Relaxed structures: P3N5

In P3N5, one N atom in 20 (site 3 of 3) was replaced by C or O. All runs used one cell of 32 atoms, in which the atoms and the lattice relaxed.

C substituting for N (site 3 of 3) in P3N5 (Imm2), 1 in 20, spin-polarized, relaxed in PBEsol (VASP):
32
Lattice="5.264 -0.0012 -4.4062 5.2641 0.0026 4.4062 -1.3169 -6.4401 -2.2059" pbc="T T T"
N 2.632 -6.435 -4.433
N 5.231 -6.436 -4.444
P 3.945 -2.345 -4.194
P 1.324 -6.436 -3.549
P 3.94 -6.437 -3.547
N 2.632 -2.887 -3.184
N 5.262 -2.876 -3.187
N 1.315 -5.092 -2.568
N 3.95 -5.09 -2.563
N 6.576 -5.098 -2.578
P 0.002 -4.101 -1.99
P 2.634 -4.111 -1.967
P 5.26 -4.092 -1.985
P 7.895 -4.106 -1.993
P 7.879 0 -1.372
N 1.315 -3.561 -0.975
N 6.579 -3.565 -0.984
N 9.211 -3.562 -0.986
N 3.949 -3.548 -0.971
N 0 -1.345 -0.378
N 2.629 -1.343 -0.363
N 5.269 -1.346 -0.366
N 7.893 -1.346 -0.374
N 5.296 -6.436 -0.039
P 1.316 -2.34 0.213
P 3.948 -2.319 0.232
P 6.58 -2.347 0.216
N 2.629 -2.883 1.225
N 5.266 -2.877 1.228
N 3.95 -5.098 1.829
C 3.947 -0.002 2.015
P 5.281 0.001 3.032

O substituting for N (site 3 of 3) in P3N5 (Imm2), 1 in 20, relaxed in PBEsol (VASP):
32
Lattice="5.2178 0.0042 -4.4265 5.2173 -0.0038 4.4259 -1.3045 -6.4864 -2.2073" pbc="T T T"
P 3.914 -2.367 -4.196
N 2.605 -2.923 -3.222
N 5.22 -2.929 -3.218
N 3.915 -5.15 -2.582
N 1.3 -5.147 -2.58
N 6.538 -5.139 -2.575
N 3.913 -0.004 -2.27
N 6.553 -0.005 -2.277
P 0.005 -4.118 -1.999
P 2.607 -4.126 -2.025
P 5.213 -4.125 -2.001
P 7.827 -4.103 -1.984
P 2.6 -0.003 -1.373
P 5.227 -0.003 -1.375
P 7.789 0.001 -1.276
N 1.309 -3.567 -1.007
N 3.906 -3.577 -1.01
N 6.519 -3.551 -1.006
N 9.133 -3.552 -1.003
N -0.009 -1.341 -0.355
N 2.608 -1.34 -0.367
N 5.215 -1.34 -0.369
N 7.839 -1.337 -0.356
P 1.311 -2.364 0.216
P 3.911 -2.366 0.189
P 6.513 -2.358 0.214
N 2.614 -2.915 1.21
N 5.209 -2.918 1.206
N 3.901 -5.143 1.854
N 6.493 -0.008 2.148
O 3.916 -0.008 2.23
P 5.26 -0.003 3.152
